Computed properties of Ce3FeN (Pm-3m)

Ce3FeN was derived from Ce3AlN (Pm-3m) by replacing Al by Fe.

Method
The geometry is from PBEsol (our DFT code, 420 eV cutoff) under symmetry constraints. Values from the machine-learned potential MACE-MPA-0 and r2SCAN (our DFT code) follow a separate relaxation.

Computing times, on virtual CPUs of a shared Intel Xeon server
Method | k-points | One run
PBEsol (our DFT code) | 8×8×8 | 77 s on 1 CPU
r2SCAN (our DFT code) | 8×8×8 | 78 s on 2 CPUs
MACE-MPA-0 | n/a | under 1 s on 1 CPU
One run is the wall time to compute the 5-atom cell from scratch, at fixed geometry with those k-points, plus any analysis of its bands, orbitals and charges, which differs between methods.

A machine-learned potential finds that this structure, once disturbed, distorts and gains at least 213 meV per atom. The density of states is a broadened average over interpolated bands, and can be 20% or more from the value at the Fermi level itself. Bulk Ce3FeN was computed with parallel spins. At its relaxed geometry under PBEsol, the lower of two antiparallel starts ends about 40 meV per magnetic atom lower, so the moment, gap and stability given are not the ground state's.

Structure
The crystal is cubic, Pm-3m (No. 221), with a = 4.717 Å. Its sites are N 1b (1/2, 1/2, 1/2); Fe 1a (0, 0, 0); Ce 3c (0, 1/2, 1/2).

Properties
Formation energy (eV/atom): PBEsol gives −0.280, MACE-MPA-0 gives −0.381
Spin moment per atom (μB): PBEsol gives 0.30, r2SCAN gives 1.05
Volume per atom (Å³): PBEsol gives 20.99, MACE-MPA-0 gives 22.40
Bulk modulus (GPa): PBEsol gives 81, MACE-MPA-0 gives 67
Density of states at E_F (states/eV per atom): PBEsol gives 2.56, r2SCAN gives 1.51

It has no band gap in PBEsol, and the states at the Fermi level are mainly Ce f. The hybrid HSE06 in our DFT code has no result, as its electronic state failed the program's own checks. The hybrid HSE06 in the program VASP has no result, as it failed a test of convergence.

Stability
At 0 K, PBEsol finds no imaginary vibration at the zone centre, though MACE-MPA-0 finds it unstable, with imaginary vibration in a supercell of 40 atoms (down to 38i cm⁻¹).